Relaxed structures: Cd5S3Se2

One point defect at a time was put into Cd5S3Se2: S vacancy (site 2 of 2); Se vacancy; O interstitial. The perfect cell has 30 atoms. Its lattice was held, and the atoms relaxed.

Cd5S3Se2 (Imm2), relaxed in HSE06:
{"group": "Imm2", "cell": {"a": 4.233, "b": 21.196, "c": 5.98}, "sites": [["Cd", "2a", 0, 0, 0.9907], ["Cd", "4d", 0, 0.1959, 0.0139], ["Cd", "4d", 0, 0.4038, 0.9915], ["S", "2b", 0, 0.5, 0.2492], ["S", "4d", 0, 0.0961, 0.2504], ["Se", "4d", 0, 0.3019, 0.2493]]}

Cd5S3Se2 (Imm2), relaxed in PBEsol:
{"group": "Imm2", "cell": {"a": 4.189, "b": 20.977, "c": 5.917}, "sites": [["Cd", "2b", 0, 0.5, 0.0101], ["Cd", "4d", 0, 0.0961, 0.0089], ["Cd", "4d", 0, 0.3043, 0.9855], ["S", "2a", 0, 0, 0.7507], ["S", "4d", 0, 0.4041, 0.7494], ["Se", "4d", 0, 0.198, 0.7508]]}

Cd5S3Se2 (Imm2), relaxed in r2SCAN:
{"group": "Imm2", "cell": {"a": 4.228, "b": 21.168, "c": 5.969}, "sites": [["Cd", "2a", 0, 0, 0.99], ["Cd", "4d", 0, 0.1959, 0.0145], ["Cd", "4d", 0, 0.4038, 0.9912], ["S", "2b", 0, 0.5, 0.2492], ["S", "4d", 0, 0.096, 0.2504], ["Se", "4d", 0, 0.302, 0.2494]]}

A neutral S vacancy (site 2 of 2) in Cd5S3Se2 (Imm2), 30-atom cell, relaxed in HSE06:
29
Lattice="-4.2327 0 -5.9804 -8.4654 0 5.9804 -2.1164 10.5981 -2.9902" pbc="T T T"
Cd -8.473 8.557 -5.851
S -6.24 8.618 -4.598
Se -6.353 4.189 -4.462
S -10.577 8.638 -4.337
Cd -6.303 6.506 -3.138
Cd -10.552 6.435 -3.031
Cd -6.357 2.041 -2.861
S -4.123 1.98 -1.607
Se -8.397 6.415 -1.471
Se -4.236 6.409 -1.472
Se -12.686 6.545 -1.457
S -8.46 1.961 -1.347
Cd -0.439 0 -0.21
Cd -12.584 9.016 -0.248
Cd -4.187 4.092 -0.148
Cd -12.689 4.232 -0.061
Cd -4.333 0 0.006
Cd -8.436 4.163 -0.041
Cd -8.393 8.562 0.116
Cd -8.701 0 0.413
S -2.213 0 1.536
Se -10.569 4.053 1.533
Se -6.28 4.183 1.519
S -10.593 8.519 1.468
S -6.364 0 1.558
Cd -10.468 1.582 2.742
Cd -10.573 6.367 2.929
Cd -6.277 2.036 3.106
S -8.477 2.079 4.458

A neutral S vacancy (site 2 of 2) in Cd5S3Se2 (Imm2), 30-atom cell, relaxed in PBEsol:
29
Lattice="-4.1895 0 -5.9172 -8.379 0 5.9172 -2.0947 10.4886 -2.9586" pbc="T T T"
Cd -8.395 8.477 -5.771
S -6.154 8.539 -4.572
Se -6.291 4.139 -4.408
S -10.47 8.573 -4.266
Cd -6.232 6.45 -3.121
Cd -10.44 6.371 -3.007
Cd -6.3 2.012 -2.812
S -4.059 1.95 -1.614
Se -8.301 6.353 -1.458
Se -4.196 6.349 -1.449
Se -12.553 6.489 -1.437
S -8.375 1.916 -1.307
Cd -12.441 8.953 -0.268
Cd -0.45 0 -0.214
Cd -4.137 4.039 -0.163
Cd -12.56 4.189 -0.062
Cd -4.298 0 0
Cd -8.346 4.118 -0.048
Cd -8.295 8.481 0.12
Cd -8.677 0 0.477
S -10.488 8.426 1.44
S -6.31 0 1.532
S -2.207 0 1.524
Se -10.459 4 1.522
Se -6.206 4.135 1.5
Cd -10.346 1.536 2.691
Cd -10.465 6.3 2.897
Cd -6.2 2.008 3.078
S -8.393 2.063 4.398

A neutral S vacancy (site 2 of 2) in Cd5S3Se2 (Imm2), 30-atom cell, relaxed in r2SCAN:
29
Lattice="-4.2275 0 -5.9693 -8.455 0 5.9693 -2.1138 10.5838 -2.9847" pbc="T T T"
Cd -8.467 8.549 -5.823
S -6.213 8.614 -4.605
Se -6.344 4.178 -4.448
S -10.564 8.643 -4.309
Cd -6.287 6.504 -3.144
Cd -10.535 6.425 -3.031
Cd -6.353 2.035 -2.839
S -4.099 1.97 -1.62
Se -8.378 6.411 -1.471
Se -4.23 6.406 -1.463
Se -12.668 6.544 -1.453
S -8.45 1.94 -1.324
Cd -12.56 9.03 -0.273
Cd -0.454 0 -0.211
Cd -4.173 4.08 -0.159
Cd -12.674 4.228 -0.065
Cd -4.338 0 0.004
Cd -8.422 4.158 -0.046
Cd -8.372 8.555 0.12
Cd -8.748 0 0.466
S -6.369 0 1.547
S -2.222 0 1.54
Se -10.555 4.04 1.532
Se -6.264 4.173 1.514
S -10.584 8.507 1.457
Cd -10.446 1.554 2.711
Cd -10.56 6.356 2.919
Cd -6.259 2.029 3.104
S -8.47 2.076 4.442

A neutral Se vacancy in Cd5S3Se2 (Imm2), 30-atom cell, relaxed in HSE06:
29
Lattice="-4.2327 0 -5.9804 -8.4654 0 5.9804 -2.1164 10.5981 -2.9902" pbc="T T T"
Cd -6.367 10.558 -8.907
Cd -8.496 8.595 -5.963
Se -6.497 4.251 -4.582
S -6.367 0.063 -4.487
S -10.609 8.502 -4.507
S -6.338 8.604 -4.548
Cd -10.571 6.054 -3.511
Cd -6.379 6.479 -3.108
Cd -6.346 2.136 -2.968
Cd -2.186 2.128 -2.915
Cd -10.577 10.554 -2.912
Se -8.559 6.294 -1.616
Se -12.567 6.352 -1.635
Se -4.274 6.415 -1.502
S -4.306 2.221 -1.414
S -8.367 2.13 -1.348
Cd -12.688 4.219 -0.057
Cd -4.213 0.07 -0.022
Cd -8.483 8.441 -0.035
Cd -12.661 8.509 -0.022
Cd -7.958 4.342 0.195
Cd -4.745 4.333 0.175
Se -10.435 4.206 1.429
S -10.593 0.035 1.522
S -6.314 0.018 1.526
S -10.575 8.526 1.482
Cd -10.579 6.389 2.939
Cd -6.269 1.695 3.403
S -8.48 2.055 4.511

A neutral Se vacancy in Cd5S3Se2 (Imm2), 30-atom cell, relaxed in PBEsol:
29
Lattice="-4.1895 0 -5.9172 -8.379 0 5.9172 -2.0947 10.4886 -2.9586" pbc="T T T"
Cd -6.299 10.45 -8.814
Cd -8.413 8.51 -5.899
Se -6.446 4.216 -4.543
S -10.502 8.398 -4.452
S -6.27 8.518 -4.506
S -6.302 0.069 -4.439
Cd -10.459 5.937 -3.527
Cd -6.319 6.42 -3.071
Cd -6.277 2.123 -2.938
Cd -2.171 2.115 -2.876
Cd -10.472 10.439 -2.882
Se -8.491 6.216 -1.604
Se -12.412 6.286 -1.637
Se -4.232 6.34 -1.478
S -4.267 2.223 -1.382
S -8.269 2.119 -1.318
Cd -12.563 4.183 -0.058
Cd -4.168 0.074 -0.026
Cd -12.527 8.417 -0.028
Cd -8.397 8.35 -0.035
Cd -7.849 4.304 0.2
Cd -4.739 4.296 0.202
Se -10.317 4.162 1.401
S -10.487 0.042 1.512
S -6.246 0.015 1.507
S -10.467 8.434 1.469
Cd -10.467 6.318 2.912
Cd -6.197 1.674 3.378
S -8.399 2.038 4.464

A neutral Se vacancy in Cd5S3Se2 (Imm2), 30-atom cell, relaxed in r2SCAN:
29
Lattice="-4.2275 0 -5.9693 -8.455 0 5.9693 -2.1138 10.5838 -2.9847" pbc="T T T"
Cd -6.358 10.544 -8.891
Cd -8.49 8.585 -5.952
Se -6.5 4.252 -4.584
S -6.36 0.068 -4.479
S -10.598 8.477 -4.492
S -6.327 8.596 -4.545
Cd -10.555 6 -3.538
Cd -6.373 6.474 -3.102
Cd -6.334 2.143 -2.966
Cd -2.191 2.134 -2.905
Cd -10.563 10.532 -2.905
Se -12.537 6.344 -1.647
Se -8.558 6.274 -1.616
Se -4.271 6.399 -1.493
S -4.304 2.239 -1.401
S -8.346 2.134 -1.334
Cd -12.675 4.221 -0.058
Cd -4.206 0.076 -0.027
Cd -8.472 8.423 -0.039
Cd -12.643 8.493 -0.031
Cd -7.923 4.339 0.207
Cd -4.778 4.334 0.203
Se -10.415 4.2 1.416
S -10.581 0.042 1.521
S -6.302 0.019 1.524
S -10.562 8.513 1.479
Cd -10.566 6.376 2.935
Cd -6.253 1.69 3.41
S -8.472 2.057 4.5

A neutral O interstitial in Cd5S3Se2 (Imm2), 30-atom cell, relaxed in HSE06:
31
Lattice="-4.2327 0 -5.9804 -8.4654 0 5.9804 -2.1164 10.5981 -2.9902" pbc="T T T"
Cd -8.469 8.575 -6.001
Cd -4.418 8.656 -6.023
Cd -4.327 0.217 -5.881
Se -6.353 4.211 -4.498
S -10.519 8.569 -4.488
S -6.44 8.612 -4.478
Cd -10.521 6.457 -3.098
Cd -6.251 6.468 -3.132
Cd -2.161 2.032 -2.923
Cd -6.39 2.09 -2.913
Se -8.379 6.341 -1.571
S -8.495 2.044 -1.482
S -4.272 2.056 -1.485
Se -4.169 6.388 -1.514
Se -12.594 6.458 -1.453
S -8.54 10.578 -1.433
Cd -12.704 4.223 -0.07
Cd -8.456 4.165 -0.087
Cd -4.254 4.181 -0.079
Cd -8.492 -0.001 0.043
Cd -8.296 8.469 -0.043
Cd -4.325 0.036 0.079
S -10.643 0.071 1.432
O -9.815 7.868 1.408
S -2.218 0.075 1.527
Se -10.579 4.142 1.47
Se -6.357 4.196 1.507
S -11.176 8.697 1.813
Cd -10.435 6.268 2.966
Cd -6.367 2.049 3.058
S -8.501 2.151 4.453

A neutral O interstitial in Cd5S3Se2 (Imm2), 30-atom cell, relaxed in PBEsol:
31
Lattice="-4.1895 0 -5.9172 -8.379 0 5.9172 -2.0947 10.4886 -2.9586" pbc="T T T"
Cd -8.383 8.488 -5.946
Cd -4.367 8.596 -5.943
Cd -4.287 0.213 -5.835
Se -6.297 4.166 -4.451
S -10.411 8.49 -4.447
S -6.38 8.531 -4.429
Cd -10.408 6.401 -3.073
Cd -6.173 6.406 -3.111
Cd -2.146 2.003 -2.892
Cd -6.323 2.066 -2.883
Se -8.283 6.277 -1.563
S -8.408 2.024 -1.471
S -4.232 2.028 -1.468
Se -4.121 6.318 -1.497
Se -12.439 6.41 -1.417
S -8.463 10.478 -1.417
Cd -8.375 4.124 -0.092
Cd -4.222 4.133 -0.08
Cd -12.582 4.183 -0.071
Cd -8.206 8.39 -0.056
Cd -8.408 0.004 0.04
Cd -4.291 0.036 0.087
S -10.538 0.075 1.403
O -9.703 7.752 1.39
S -2.198 0.074 1.502
Se -10.475 4.092 1.454
Se -6.301 4.157 1.495
S -11.072 8.574 1.829
Cd -6.303 2.033 3.03
Cd -10.304 6.173 2.965
S -8.419 2.134 4.4

A neutral O interstitial in Cd5S3Se2 (Imm2), 30-atom cell, relaxed in r2SCAN:
31
Lattice="-4.2275 0 -5.9693 -8.455 0 5.9693 -2.1138 10.5838 -2.9847" pbc="T T T"
Cd -8.456 8.563 -5.996
Cd -4.403 8.655 -6.003
Cd -4.322 0.215 -5.876
Se -6.348 4.202 -4.489
S -10.504 8.566 -4.485
S -6.432 8.604 -4.469
Cd -10.509 6.455 -3.101
Cd -6.233 6.46 -3.134
Cd -2.164 2.026 -2.917
Cd -6.383 2.085 -2.905
Se -8.365 6.336 -1.578
S -8.487 2.045 -1.48
S -4.27 2.046 -1.481
Se -4.166 6.371 -1.502
Se -12.568 6.459 -1.442
S -8.539 10.571 -1.428
Cd -12.692 4.22 -0.072
Cd -8.454 4.168 -0.09
Cd -4.256 4.167 -0.074
Cd -8.281 8.464 -0.054
Cd -8.485 0.003 0.041
Cd -4.328 0.034 0.087
S -10.631 0.072 1.423
O -9.781 7.832 1.401
S -2.217 0.074 1.519
Se -10.571 4.137 1.471
Se -6.359 4.192 1.506
S -11.149 8.666 1.82
Cd -10.419 6.254 2.975
Cd -6.362 2.051 3.057
S -8.495 2.15 4.443
